Relaxed structures: La4N2O

The outermost plane of La on both faces of a (11-20) film of La4N2O was replaced by Pr, Nd or Gd. The film has 35 atoms in its cell. They relaxed, at the in-plane lattice that an earlier step gave it.

A (11-20) film of La4N2O, about 9 Å thick (on the ordered crystal's own axes), relaxed in PBEsol:
35
Lattice="12.794 0.0001 0 -1.0261 6.191 0 0 0 20.2466" pbc="T T F"
La 8.208 1.862 6.384
La 3.56 4.329 6.384
La 1.35 1.461 6.494
La 10.418 4.73 6.494
N 9.686 0.29 6.784
N 2.082 5.901 6.784
O -0.513 3.095 6.857
O 0 0 7.892
N 2.568 2.732 8.086
N 9.2 3.459 8.086
La 4.396 0.986 8.345
La 7.372 5.206 8.345
La 11.012 1.671 8.374
La 0.755 4.52 8.374
N 9.569 0.329 10.123
La 1.403 1.439 10.123
La 7.952 2.168 10.123
O -0.513 3.095 10.123
La 3.816 4.023 10.123
La 10.365 4.752 10.123
N 2.198 5.862 10.123
La 4.396 0.986 11.902
La 11.012 1.671 11.873
La 0.755 4.52 11.873
La 7.372 5.206 11.902
N 2.568 2.732 12.16
N 9.2 3.459 12.16
O 0 0 12.355
O -0.513 3.095 13.39
N 9.686 0.29 13.463
N 2.082 5.901 13.463
La 1.35 1.461 13.752
La 10.418 4.73 13.752
La 8.208 1.862 13.862
La 3.56 4.329 13.862

A (11-20) film of La4N2O, about 9 Å thick (on the ordered crystal's own axes), relaxed in r2SCAN:
35
Lattice="12.794 0.0001 0 -1.0261 6.191 0 0 0 20.2466" pbc="T T F"
La 8.192 1.788 6.249
La 3.576 4.404 6.249
La 1.378 1.507 6.346
La 10.39 4.684 6.346
N 9.678 0.245 6.731
N 2.09 5.946 6.731
O -0.513 3.095 6.817
O 0 0 7.62
N 2.549 2.781 7.975
N 9.219 3.41 7.975
La 4.433 1.05 8.302
La 11.029 1.615 8.32
La 0.739 4.577 8.32
La 7.335 5.141 8.302
N 9.58 0.288 10.123
La 1.475 1.54 10.123
La 7.944 2.11 10.123
O -0.513 3.095 10.123
La 3.824 4.082 10.123
La 10.293 4.651 10.123
N 2.188 5.903 10.123
La 4.433 1.05 11.945
La 11.029 1.615 11.926
La 0.739 4.577 11.926
La 7.335 5.141 11.945
N 2.549 2.781 12.271
N 9.219 3.41 12.271
O 0 0 12.626
O -0.513 3.095 13.429
N 9.678 0.245 13.516
N 2.09 5.946 13.516
La 1.378 1.507 13.9
La 10.39 4.684 13.9
La 8.192 1.788 13.998
La 3.576 4.404 13.998

A (11-20) film of La4N2O, about 9 Å thick (on the ordered crystal's own axes), with Gd for the outermost La, spin-polarized, relaxed in PBEsol:
35
Lattice="12.794 0.0001 0 -1.0261 6.191 0 0 0 20.4771" pbc="T T F"
Gd 8.353 1.844 6.608
Gd 3.415 4.347 6.608
Gd 1.381 1.515 6.7
Gd 10.387 4.677 6.7
N 9.731 0.197 6.926
N 2.037 5.994 6.926
O -0.513 3.095 6.98
O 0 0 7.74
N 2.539 2.825 8.182
N 9.229 3.366 8.182
La 4.377 1.03 8.435
La 7.391 5.161 8.435
La 11.09 1.604 8.465
La 0.678 4.587 8.465
N 9.593 0.266 10.239
La 1.455 1.552 10.239
La 7.995 2.092 10.239
O -0.513 3.095 10.239
La 3.773 4.099 10.239
La 10.313 4.639 10.239
N 2.175 5.925 10.239
La 4.377 1.03 12.042
La 11.09 1.604 12.012
La 0.678 4.587 12.012
La 7.391 5.161 12.042
N 2.539 2.825 12.295
N 9.229 3.366 12.295
O 0 0 12.737
O -0.513 3.095 13.497
N 9.731 0.197 13.551
N 2.037 5.994 13.551
Gd 1.381 1.515 13.777
Gd 10.387 4.677 13.777
Gd 8.353 1.844 13.869
Gd 3.415 4.347 13.869
